Ti2TaSi3 (P2/m)

Ti2TaSi3 was built from Ti2TaAl3 (P2/m; itself made from TiAl by substitution) by replacing Al by Si.

How was it computed?
PBEsol: plane-wave DFT, gave the structure
HSE06: hybrid DFT, relaxed for itself

Computing times, on virtual CPUs of a shared AMD EPYC server
Method | k-points | One run
PBEsol | 8×13×6 | 29 s on 1 CPU
r2SCAN | 8×13×6 | 65 s on 1 CPU
HSE06 | 7×11×5 | 37 s on 4 CPUs
HSE12+SOC | 7×11×5 | 1.8 min on 12 CPUs
PBEsol+DMFT (w2dynamics) | 12×8×6 | not given
One run is the wall time to compute the 6-atom cell from scratch, at fixed geometry with those k-points, plus any analysis of its bands, orbitals and charges, which differs between methods. DMFT's k-points and times are for primitive cells, which can have fewer atoms, and one run covers its bands and all the iterations of its loop.

A machine-learned potential finds that this structure, once disturbed, distorts and gains at least 115 meV per atom. The plasma energy is the unscreened one, from the bands' slopes on the Fermi surface, which was sampled on a fine grid of its own, and not on the k-mesh. It is not the plasmon's energy, which is shifted by transitions between bands. Among metals that have been measured, Drude fits to optical data mostly come within 10% of such values for simple and noble metals. They are up to about 40% lower for transition metals and their compounds, and lower still for strongly correlated ones. The mean over directions is a root mean square. Spin-orbit coupling can matter with Ta: in tests on metals with 5d elements, it lowered the plasma energy by 5% typically and 17% at most. The product ρλ of resistivity and mean free path follows from the Fermi surface alone, which was sampled on a fine grid of its own, and not on the k-mesh. It assumes one mean free path λ for all electrons, and gives neither ρ nor λ by itself. The smaller it is, the less resistivity a thin film's or wire's surfaces add. As a guide to real films it is rough: among metals that have been measured, fits to resistivity against thickness match it for some, and are larger for most, at times tenfold. The mean over directions is a harmonic one. Spin-orbit coupling can matter with Ta: in tests on W and Pt, it raised ρλ by 10 to 25%. HSE06 tends to make a metal's bands too wide and its moments too large, so a GGA is often nearer to measurement.

Where are the atoms?
data_Ti2TaSi3
_symmetry_space_group_name_H-M 'P2/m'
_symmetry_Int_Tables_number 10
_cell_length_a 4.683
_cell_length_b 2.775
_cell_length_c 6.685
_cell_angle_alpha 90
_cell_angle_beta 92.2
_cell_angle_gamma 90
loop_
_atom_site_label
_atom_site_fract_x
_atom_site_fract_y
_atom_site_fract_z
Si1 0 0 0
Si2 0.3403 0 0.6588
Ti1 0.1552 0.5 0.3311
Ta1 0.5 0.5 0

What does the calculation predict?
Property | PBEsol | HSE06
Formation energy (eV/atom) | −0.469 | −0.408
Volume per atom (Å³) | 14.47 | 14.64
Drude plasma energy (mean over directions), in eV | 6.03 | n/a
Resistivity times mean free path, ρλ (mean over directions), in 10⁻¹⁶ Ω m² | 7.99 | n/a

It has no band gap in PBEsol, and the states at the Fermi level are mainly Ti d and Ta d. It has none in HSE06 or HSE12+SOC either. Dynamical mean-field theory (PBEsol+DMFT in w2dynamics; U = 3.7 eV and J = 0.57 eV on Ti d) describes the paramagnet at 600 K. Such results depend on U and J. The paramagnet is a Fermi liquid. It has a mass enhancement of 1.1 and no large unscreened d moment.

What is known of its stability?
At 0 K, PBEsol finds it unstable against strain.